Relaxed structures: Ta2WMo

In Ta2WMo, one Mo atom in 8 was replaced by V or Mn. All runs used one cell of 32 atoms, in which the atoms and the lattice relaxed.

Ta2WMo (Fm-3m), relaxed in r2SCAN:
{"group": "Fm-3m", "cell": {"a": 6.442}, "sites": [["Mo", "4b", 0, 0, 0.5], ["Ta", "8c", 0.25, 0.25, 0.25], ["W", "4a", 0, 0, 0]]}

Ta2WMo (Fm-3m), relaxed in PBEsol:
{"group": "Fm-3m", "cell": {"a": 6.404}, "sites": [["Mo", "4b", 0, 0, 0.5], ["Ta", "8c", 0.25, 0.25, 0.25], ["W", "4a", 0, 0, 0]]}

Ta2WMo (Fm-3m), relaxed in HSE06:
{"group": "Fm-3m", "cell": {"a": 6.431}, "sites": [["Mo", "4b", 0, 0, 0.5], ["Ta", "8c", 0.25, 0.25, 0.25], ["W", "4a", 0, 0, 0]]}

V substituting for Mo in Ta2WMo (Fm-3m), 1 in 8, relaxed in r2SCAN:
{"group": "Fm-3m", "cell": {"a": 12.873}, "sites": [["Mo", "4a", 0, 0, 0], ["Mo", "24d", 0, 0.25, 0.25], ["Ta", "32f", 0.1248, 0.1248, 0.1248], ["Ta", "32f", 0.1251, 0.1251, 0.3749], ["V", "4b", 0, 0, 0.5], ["W", "8c", 0.25, 0.25, 0.25], ["W", "24e", 0, 0, 0.2519]]}

V substituting for Mo in Ta2WMo (Fm-3m), 1 in 8, relaxed in PBEsol:
{"group": "Fm-3m", "cell": {"a": 12.796}, "sites": [["Mo", "4a", 0, 0, 0], ["Mo", "24d", 0, 0.25, 0.25], ["Ta", "32f", 0.1248, 0.1248, 0.1248], ["Ta", "32f", 0.1251, 0.1251, 0.3749], ["V", "4b", 0, 0, 0.5], ["W", "8c", 0.25, 0.25, 0.25], ["W", "24e", 0, 0, 0.2517]]}

V substituting for Mo in Ta2WMo (Fm-3m), 1 in 8, relaxed in HSE06:
{"group": "Fm-3m", "cell": {"a": 12.851}, "sites": [["Mo", "4a", 0, 0, 0], ["Mo", "24d", 0, 0.25, 0.25], ["Ta", "32f", 0.1248, 0.1248, 0.1248], ["Ta", "32f", 0.1252, 0.1252, 0.3748], ["V", "4b", 0, 0, 0.5], ["W", "8c", 0.25, 0.25, 0.25], ["W", "24e", 0, 0, 0.2522]]}

Mn substituting for Mo in Ta2WMo (Fm-3m), 1 in 8, relaxed in r2SCAN:
{"group": "Fm-3m", "cell": {"a": 12.849}, "sites": [["Mn", "4b", 0, 0, 0.5], ["Mo", "4a", 0, 0, 0], ["Mo", "24d", 0, 0.25, 0.25], ["Ta", "32f", 0.1235, 0.1235, 0.3765], ["Ta", "32f", 0.1253, 0.1253, 0.1253], ["W", "8c", 0.25, 0.25, 0.25], ["W", "24e", 0, 0, 0.2507]]}

Mn substituting for Mo in Ta2WMo (Fm-3m), 1 in 8, relaxed in PBEsol:
{"group": "Fm-3m", "cell": {"a": 12.773}, "sites": [["Mn", "4b", 0, 0, 0.5], ["Mo", "4a", 0, 0, 0], ["Mo", "24d", 0, 0.25, 0.25], ["Ta", "32f", 0.1236, 0.1236, 0.3764], ["Ta", "32f", 0.1253, 0.1253, 0.1253], ["W", "8c", 0.25, 0.25, 0.25], ["W", "24e", 0, 0, 0.2507]]}

Mn substituting for Mo in Ta2WMo (Fm-3m), 1 in 8, relaxed in HSE06:
{"group": "Fm-3m", "cell": {"a": 12.831}, "sites": [["Mn", "4b", 0, 0, 0.5], ["Mo", "4a", 0, 0, 0], ["Mo", "24d", 0, 0.25, 0.25], ["Ta", "32f", 0.1232, 0.1232, 0.3768], ["Ta", "32f", 0.1254, 0.1254, 0.1254], ["W", "8c", 0.25, 0.25, 0.25], ["W", "24e", 0, 0, 0.2501]]}
